Relaxed structures: CoNi3Ge2Si2

In CoNi3Ge2Si2, every Co atom was replaced by Mo, Ru or Ir. Each began in the structure of CoNi3Ge2Si2, and the atoms and the lattice relaxed within its symmetry.

CoNi3Ge2Si2 (Amm2), relaxed in PBEsol (VASP):
{"group": "Amm2", "cell": {"a": 3.206, "b": 6.279, "c": 9.489}, "sites": [["Co", "2b", 0.5, 0, 0.0774], ["Ge", "4d", 0, 0.2447, 0.1692], ["Ni", "2b", 0.5, 0, 0.5784], ["Ni", "4d", 0, 0.2432, 0.4197], ["Si", "2b", 0.5, 0, 0.3304], ["Si", "2b", 0.5, 0, 0.8361]]}

MoNi3Ge2Si2 (Amm2), relaxed in PBEsol (VASP):
{"group": "Amm2", "cell": {"a": 3.359, "b": 6.207, "c": 9.84}, "sites": [["Ge", "4d", 0, 0.2444, 0.6754], ["Mo", "2b", 0.5, 0, 0.0697], ["Ni", "2b", 0.5, 0, 0.5829], ["Ni", "4d", 0, 0.2237, 0.4187], ["Si", "2b", 0.5, 0, 0.3333], ["Si", "2b", 0.5, 0, 0.826]]}

RuNi3Ge2Si2 (Amm2), relaxed in PBEsol (VASP):
{"group": "Amm2", "cell": {"a": 3.065, "b": 6.692, "c": 9.724}, "sites": [["Ge", "4d", 0, 0.2447, 0.6726], ["Ni", "2b", 0.5, 0, 0.5785], ["Ni", "4d", 0, 0.2358, 0.4171], ["Ru", "2b", 0.5, 0, 0.0761], ["Si", "2b", 0.5, 0, 0.3331], ["Si", "2b", 0.5, 0, 0.833]]}

IrNi3Ge2Si2 (Amm2), relaxed in PBEsol (VASP):
{"group": "Amm2", "cell": {"a": 3.382, "b": 6.224, "c": 9.629}, "sites": [["Ge", "4d", 0, 0.2441, 0.6716], ["Ir", "2b", 0.5, 0, 0.0747], ["Ni", "2b", 0.5, 0, 0.5806], ["Ni", "4d", 0, 0.2293, 0.4178], ["Si", "2b", 0.5, 0, 0.3351], ["Si", "2b", 0.5, 0, 0.8308]]}
